Crystal record: HfNbCoGe2 (C2/m)

This crystal was modelled from HfNbNiGe2 (C2/m) by replacing Ni by Co.

How was it computed?
We optimised the atoms and lattice with plane-wave r2SCAN in VASP, keeping the symmetry. For comparison we relaxed it with PBEsol (VASP) and the machine-learned potential PET-OMat-S.

Computing times, on virtual CPUs of a shared Intel Xeon server
Method | k-points | One run
r2SCAN (VASP) | 10×10×4 | not given
r2SCAN (GPAW) | 10×10×4 | 6.7 min on 8 CPUs
PBEsol (VASP) | 10×10×4 | not given
PET-OMat-S | n/a | under 1 s on 1 CPU
One run is the wall time to compute the 10-atom cell from scratch, at fixed geometry with those k-points, plus any analysis of its bands, orbitals and charges, which differs between methods.

The properties listed below are for a state with no moment on Co. The density of states is a broadened average over interpolated bands, and can be 20% or more from the value at the Fermi level itself.

Where are the atoms?
The crystal is monoclinic (C2/m). Its primitive cell in POSCAR format:
HfNbCoGe2
1.0
4.7367 -1.9647 -0.001
4.7367 1.9647 -0.001
-4.3585 0 8.3867
Co Ge Nb Hf
2 4 2 2
Direct
0.2843 0.2843 0.1685
0.7157 0.7157 0.8315
0.3418 0.3418 0.9411
0.6582 0.6582 0.0589
0.4641 0.4641 0.6156
0.5359 0.5359 0.3844
0.1806 0.1806 0.6063
0.8194 0.8194 0.3937
0.0066 0.0066 0.1758
0.9934 0.9934 0.8242

What does the calculation predict?
Method | Formation energy (eV/atom) | Volume per atom (Å³) | Bulk modulus (GPa) | Density of states within 0.4 eV of E_F (states/eV per atom)
r2SCAN | −0.535 | 15.61 | n/a | 0.52
PBEsol | −0.610 | 15.38 | n/a | 0.58
PET-OMat-S | −0.528 | 15.97 | 165 | n/a

It has no band gap in r2SCAN, and the states at the Fermi level are mainly Co d and Nb d.

What is known of its stability?
At 0 K, PET-OMat-S finds no imaginary vibration in a supercell of 40 atoms.